Orthorhombic La4PSb2As from first principles

La4PSb2As was derived from La4PAs3 (Cmmm) by replacing 66.7% of the As by Sb in an ordered pattern.

Structure relaxed by r2SCAN in the program VASP. Relaxed separately: PBEsol (VASP) and the machine-learned potential SevenNet-l3i5.

Computing times, on virtual CPUs of a shared Intel Xeon server
Method | k-points | One run
r2SCAN (VASP) | 5×5×8 | 2.3 min on 6 CPUs
PBEsol (VASP) | 5×5×8 | 3.3 min on 2 CPUs
MGGAC (VASP) | 5×5×8 | 6.7 min on 1 CPU
HSE12s (VASP) | 3×3×5 | 8 min on 16 CPUs
HSE06 (VASP) | 6×6×8 | 51 min on 16 CPUs
SevenNet-l3i5 | n/a | under 1 s on 1 CPU
One run is the wall time to compute the 8-atom cell from scratch, at fixed geometry with those k-points, plus any analysis of its bands, orbitals and charges, which differs between methods. HSE06 (VASP) takes its exact exchange from every second k-point along each axis.

The formation energy's elemental references include orthorhombic P. The density of states is a broadened average over interpolated bands, and can be 20% or more from the value at the Fermi level itself.

{"space_group": "Cmmm (No. 65)", "abc_angstrom": [8.99, 12.726, 4.495], "angles": [90, 90, 90], "sites": [["P", "2d", 0, 0, 0.5], ["As", "2c", 0, 0.5, 0.5], ["Sb", "4e", 0.25, 0.25, 0], ["La", "4g", 0.2464, 0, 0], ["La", "4j", 0, 0.248, 0.5]]}

Property | r2SCAN | PBEsol | SevenNet-l3i5
Formation energy (eV/atom) | −1.621 | −1.334 | −1.381
Volume per atom (Å³) | 32.14 | 30.68 | 31.97
Bulk modulus (GPa) | n/a | n/a | 57
Density of states within 0.4 eV of E_F (states/eV per atom) | 0.11 | 0.20 | n/a

It has no band gap in r2SCAN, and the states at the Fermi level are mainly La d and Sb p. It has none in HSE06 either. r2SCAN in the program GPAW has no result, as it didn't converge within the allowed steps.

At 0 K, SevenNet-l3i5 finds no imaginary vibration in a supercell of 16 atoms. Its r2SCAN energy of mixing from La4PAs3 and La4PSb3 in the Cmmm structure is +46 meV/atom.